Relaxed structures: H4FeO2Cl2

One point defect at a time was put into H4FeO2Cl2: Cl vacancy; Fe vacancy; Fe interstitial. The perfect cell has 36 atoms. Its lattice was held, and the atoms relaxed.

H4FeO2Cl2 (C2/m), spin-polarized, relaxed in PBE:
{"group": "C2/m", "cell": {"a": 8.167, "b": 8.413, "c": 3.732, "beta": 106.77}, "sites": [["Cl", "4i", 0.2185, 0, 0.6278], ["Fe", "2a", 0, 0, 0], ["H", "8j", 0.0942, 0.3141, 0.1408], ["O", "4g", 0, 0.2448, 0]]}

A neutral Cl vacancy in H4FeO2Cl2 (C2/m), 36-atom cell, spin-polarized, relaxed in PBE (doubtful: the result may have an error that comes from the set-up or the analysis):
35
Lattice="2.2046 -4.2063 7.0669 2.2046 4.2063 7.0669 -8.161 0 0.3157" pbc="T T T"
Cl -1.959 0 1.36
O -0.625 -1.857 3.472
O -0.625 1.857 3.472
Fe -1.242 0 4.012
H -4.519 -1.575 4.104
H -4.519 1.575 4.104
Cl -3.337 0 5.07
Cl -0.181 0 6.212
H 1.316 -1.542 6.643
H 1.316 1.542 6.643
O 2.082 -2.128 6.843
O 2.082 2.128 6.843
H -2.697 -2.707 7.229
H -2.697 2.707 7.229
H -5.435 -1.578 7.66
H -5.435 1.578 7.66
H -1.261 -2.738 7.879
O -2.107 -2.225 7.864
Fe -2.032 0 7.915
O -2.107 2.225 7.864
H -1.261 2.738 7.879
Cl -4.291 0 8.587
H -2.615 -2.389 9.633
H -2.615 2.389 9.633
Cl -0.419 0 9.698
H 0.928 -1.747 10.112
H 0.928 1.747 10.112
O -2.84 -2.079 10.544
Fe -2.721 0 10.46
O -2.84 2.079 10.544
H 2.173 -1.753 11.062
H 2.173 1.753 11.062
Cl 3.189 0 11.682
Cl -1.661 0 13.242
Fe 4.242 0 13.795

A neutral Fe vacancy in H4FeO2Cl2 (C2/m), 36-atom cell, spin-polarized, relaxed in PBE:
{"group": "C2/m", "cell": {"a": 14.805, "b": 8.413, "c": 8.167, "beta": 105.11}, "sites": [["Cl", "4i", 0.1144, 0.5, 0.7925], ["Cl", "4i", 0.1184, 0, 0.3683], ["Cl", "4i", 0.1226, 0.5, 0.3701], ["Cl", "4i", 0.1592, 0, 0.9185], ["Fe", "2d", 0, 0.5, 0.5], ["Fe", "4i", 0.2214, 0, 0.201], ["H", "8j", 0.0319, 0.3291, 0.9395], ["H", "8j", 0.039, 0.1886, 0.4478], ["H", "8j", 0.1915, 0.3034, 0.2805], ["H", "8j", 0.224, 0.1912, 0.8062], ["O", "4g", 0, 0.258, 0], ["O", "4h", 0, 0.2569, 0.5], ["O", "8j", 0.2399, 0.238, 0.2494]]}
